Relaxed structures: Cu3Ge

A uniaxial stress strained Cu3Ge along [001]. Positive strain is tensile. The atoms and the rest of the lattice relaxed, so that the only stress is the imposed one.

Cu3Ge (Pmmn), relaxed in vdW-DF3-opt1 (Quantum ESPRESSO):
{"group": "Pmmn", "origin": 2, "cell": {"a": 4.174, "b": 5.215, "c": 4.517}, "sites": [["Cu", "2a", 0.25, 0.25, 0.1675], ["Cu", "4e", 0.25, 0.0016, 0.6628], ["Ge", "2b", 0.25, 0.75, 0.1719]]}

Cu3Ge (Pmmn), relaxed in vdW-DF-cx (VASP):
{"group": "Pmmn", "origin": 2, "cell": {"a": 4.2, "b": 5.247, "c": 4.538}, "sites": [["Cu", "2a", 0.25, 0.25, 0.1685], ["Cu", "4e", 0.25, 0.0015, 0.6633], ["Ge", "2b", 0.25, 0.75, 0.1721]]}

Cu3Ge (Pmmn), relaxed in r2SCAN+D3(BJ)-ATM (our DFT code):
{"group": "Pmmn", "origin": 2, "cell": {"a": 4.161, "b": 5.217, "c": 4.506}, "sites": [["Cu", "2a", 0.25, 0.25, 0.1643], ["Cu", "4e", 0.25, 0.0014, 0.6637], ["Ge", "2b", 0.25, 0.75, 0.1757]]}

Cu3Ge (Pmmn), relaxed in HSE06 (our DFT code):
{"group": "Pmmn", "origin": 2, "cell": {"a": 4.216, "b": 5.286, "c": 4.578}, "sites": [["Cu", "2a", 0.25, 0.25, 0.1617], ["Cu", "4e", 0.25, 0.0013, 0.6647], ["Ge", "2b", 0.25, 0.75, 0.1779]]}

Cu3Ge (Pmmn), -0.5% uniaxial strain along [001], relaxed in r2SCAN (our DFT code):
{"group": "Pmmn", "origin": 2, "cell": {"a": 4.183, "b": 5.256, "c": 4.499}, "sites": [["Cu", "2a", 0.25, 0.25, 0.1652], ["Cu", "4e", 0.25, 0.0014, 0.6645], ["Ge", "2b", 0.25, 0.75, 0.1767]]}

Cu3Ge (Pmmn), -0.5% uniaxial strain along [001], relaxed in PBEsol (our DFT code):
{"group": "Pmmn", "origin": 2, "cell": {"a": 4.17, "b": 5.22, "c": 4.486}, "sites": [["Cu", "2a", 0.25, 0.25, 0.1664], ["Cu", "4e", 0.25, 0.0015, 0.664], ["Ge", "2b", 0.25, 0.75, 0.1738]]}

Cu3Ge (Pmmn), -0.5% uniaxial strain along [001], relaxed in vdW-DF3-opt1 (Quantum ESPRESSO):
{"group": "Pmmn", "origin": 2, "cell": {"a": 4.18, "b": 5.229, "c": 4.495}, "sites": [["Cu", "2a", 0.25, 0.25, 0.1677], ["Cu", "4e", 0.25, 0.0016, 0.6633], ["Ge", "2b", 0.25, 0.75, 0.1726]]}

Cu3Ge (Pmmn), -0.5% uniaxial strain along [001], relaxed in r2SCAN+D3(BJ)-ATM (our DFT code):
{"group": "Pmmn", "origin": 2, "cell": {"a": 4.166, "b": 5.231, "c": 4.483}, "sites": [["Cu", "2a", 0.25, 0.25, 0.1649], ["Cu", "4e", 0.25, 0.0013, 0.6644], ["Ge", "2b", 0.25, 0.75, 0.1762]]}

Cu3Ge (Pmmn), -1% uniaxial strain along [001], relaxed in r2SCAN (our DFT code):
{"group": "Pmmn", "origin": 2, "cell": {"a": 4.189, "b": 5.268, "c": 4.476}, "sites": [["Cu", "2a", 0.25, 0.25, 0.1657], ["Cu", "4e", 0.25, 0.0013, 0.6652], ["Ge", "2b", 0.25, 0.75, 0.1772]]}

Cu3Ge (Pmmn), -1% uniaxial strain along [001], relaxed in PBEsol (our DFT code):
{"group": "Pmmn", "origin": 2, "cell": {"a": 4.176, "b": 5.233, "c": 4.463}, "sites": [["Cu", "2a", 0.25, 0.25, 0.1668], ["Cu", "4e", 0.25, 0.0014, 0.6645], ["Ge", "2b", 0.25, 0.75, 0.1744]]}

Cu3Ge (Pmmn), -1% uniaxial strain along [001], relaxed in vdW-DF3-opt1 (Quantum ESPRESSO):
{"group": "Pmmn", "origin": 2, "cell": {"a": 4.185, "b": 5.242, "c": 4.473}, "sites": [["Cu", "2a", 0.25, 0.25, 0.1679], ["Cu", "4e", 0.25, 0.0016, 0.6639], ["Ge", "2b", 0.25, 0.75, 0.1733]]}

Cu3Ge (Pmmn), -1% uniaxial strain along [001], relaxed in r2SCAN+D3(BJ)-ATM (our DFT code):
{"group": "Pmmn", "origin": 2, "cell": {"a": 4.17, "b": 5.247, "c": 4.461}, "sites": [["Cu", "2a", 0.25, 0.25, 0.1655], ["Cu", "4e", 0.25, 0.0013, 0.6651], ["Ge", "2b", 0.25, 0.75, 0.1768]]}

Cu3Ge (Pmmn), -1.5% uniaxial strain along [001], relaxed in r2SCAN (our DFT code):
{"group": "Pmmn", "origin": 2, "cell": {"a": 4.194, "b": 5.281, "c": 4.453}, "sites": [["Cu", "2a", 0.25, 0.25, 0.1663], ["Cu", "4e", 0.25, 0.0012, 0.6658], ["Ge", "2b", 0.25, 0.75, 0.1777]]}

Cu3Ge (Pmmn), -1.5% uniaxial strain along [001], relaxed in PBEsol (our DFT code):
{"group": "Pmmn", "origin": 2, "cell": {"a": 4.182, "b": 5.246, "c": 4.441}, "sites": [["Cu", "2a", 0.25, 0.25, 0.1672], ["Cu", "4e", 0.25, 0.0014, 0.6651], ["Ge", "2b", 0.25, 0.75, 0.1749]]}

Cu3Ge (Pmmn), -1.5% uniaxial strain along [001], relaxed in vdW-DF3-opt1 (Quantum ESPRESSO):
{"group": "Pmmn", "origin": 2, "cell": {"a": 4.192, "b": 5.255, "c": 4.45}, "sites": [["Cu", "2a", 0.25, 0.25, 0.1681], ["Cu", "4e", 0.25, 0.0015, 0.6644], ["Ge", "2b", 0.25, 0.75, 0.174]]}

Cu3Ge (Pmmn), -1.5% uniaxial strain along [001], relaxed in vdW-DF-cx (VASP):
{"group": "Pmmn", "origin": 2, "cell": {"a": 4.215, "b": 5.289, "c": 4.471}, "sites": [["Cu", "2a", 0.25, 0.25, 0.1694], ["Cu", "4e", 0.25, 0.0014, 0.6651], ["Ge", "2b", 0.25, 0.75, 0.1743]]}

Cu3Ge (Pmmn), -1.5% uniaxial strain along [001], relaxed in r2SCAN+D3(BJ)-ATM (our DFT code):
{"group": "Pmmn", "origin": 2, "cell": {"a": 4.174, "b": 5.261, "c": 4.438}, "sites": [["Cu", "2a", 0.25, 0.25, 0.1661], ["Cu", "4e", 0.25, 0.0012, 0.6658], ["Ge", "2b", 0.25, 0.75, 0.1774]]}

Cu3Ge (Pmmn), -1.5% uniaxial strain along [001], relaxed in HSE06 (our DFT code):
{"group": "Pmmn", "origin": 2, "cell": {"a": 4.227, "b": 5.329, "c": 4.51}, "sites": [["Cu", "2a", 0.25, 0.25, 0.1637], ["Cu", "4e", 0.25, 0.0011, 0.6668], ["Ge", "2b", 0.25, 0.75, 0.1802]]}

Cu3Ge (Pmmn), -1.5% uniaxial strain along [001], other dimensions held, relaxed in r2SCAN (our DFT code):
{"group": "Pmmn", "origin": 2, "cell": {"a": 4.177, "b": 5.243, "c": 4.453}, "sites": [["Cu", "2a", 0.25, 0.25, 0.1659], ["Cu", "4e", 0.25, 0.0012, 0.6654], ["Ge", "2b", 0.25, 0.75, 0.177]]}

Cu3Ge (Pmmn), -1.5% uniaxial strain along [001], other dimensions held, relaxed in PBEsol (our DFT code):
{"group": "Pmmn", "origin": 2, "cell": {"a": 4.164, "b": 5.208, "c": 4.441}, "sites": [["Cu", "2a", 0.25, 0.25, 0.1669], ["Cu", "4e", 0.25, 0.0014, 0.6648], ["Ge", "2b", 0.25, 0.75, 0.1743]]}

Cu3Ge (Pmmn), -1.5% uniaxial strain along [001], other dimensions held, relaxed in vdW-DF3-opt1 (Quantum ESPRESSO):
{"group": "Pmmn", "origin": 2, "cell": {"a": 4.174, "b": 5.215, "c": 4.45}, "sites": [["Cu", "2a", 0.25, 0.25, 0.1678], ["Cu", "4e", 0.25, 0.0015, 0.6641], ["Ge", "2b", 0.25, 0.75, 0.1733]]}

Cu3Ge (Pmmn), -1.5% uniaxial strain along [001], other dimensions held, relaxed in r2SCAN+D3(BJ)-ATM (our DFT code):
{"group": "Pmmn", "origin": 2, "cell": {"a": 4.161, "b": 5.217, "c": 4.438}, "sites": [["Cu", "2a", 0.25, 0.25, 0.1657], ["Cu", "4e", 0.25, 0.0012, 0.6652], ["Ge", "2b", 0.25, 0.75, 0.1765]]}
